Trigonal La6Co2Pd from first principles

This crystal was derived from La6Co2Ni (P-31m) by replacing Ni by Pd.

r2SCAN: meta-GGA DFT, gave the structure
HSE06: hybrid DFT, relaxed for itself
PBEsol: plane-wave DFT, relaxed for itself
SevenNet-0: machine-learned potential, relaxed for itself

Computing times, on virtual CPUs of a shared AMD EPYC server
Method | k-points | One run
r2SCAN | 6×6×5 | 1.7 min on 1 CPU
PBEsol | 6×6×5 | 72 s on 1 CPU
r2SCAN (second run) | 6×6×5 | 68 s on 1 CPU
HSE06 | 6×6×5 | 77 s on 8 CPUs
HISS | 6×6×5 | 64 s on 8 CPUs
SevenNet-0 | n/a | under 1 s on 1 CPU
One run is the wall time to compute the 9-atom cell from scratch, at fixed geometry with those k-points, plus any analysis of its bands, orbitals and charges, which differs between methods.

The properties listed below are for a state with no moment on Co. HSE06 tends to make a metal's bands too wide and its moments too large, so a GGA is often nearer to measurement. The density of states is a broadened average over interpolated bands, and can be 20% or more from the value at the Fermi level itself.

Trigonal, P-31m (No. 162), with a = 7.135 Å, c = 6.752 Å
Co 2c (1/3, 2/3, 0)
Pd 1a (0, 0, 0)
La 6k (0, 0.3533, 0.223)

At 0 K, PBEsol finds no imaginary vibration at the zone centre, though SevenNet-0 finds it unstable, with imaginary vibration at the zone centre (down to 33i cm⁻¹).

Property | r2SCAN | HSE06 | PBEsol | SevenNet-0
Formation energy (eV/atom) | −0.139 | −0.109 | −0.161 | −0.205
Volume per atom (Å³) | 33.08 | 33.56 | 30.20 | 31.74
Bulk modulus (GPa) | 21 | n/a | 22 | n/a
Density of states at E_F (states/eV per atom) | 0.95 | 0.72 | 1.10 | n/a
Shear modulus (GPa) | 6 | n/a | 10 | n/a
Debye temperature from elasticity (K) | 108 | n/a | 132 | n/a
Highest phonon at Γ (cm⁻¹) | n/a | n/a | 152 | 111

It has no band gap in r2SCAN, and the states at the Fermi level are mainly La d. It has none in HSE06 or HISS either.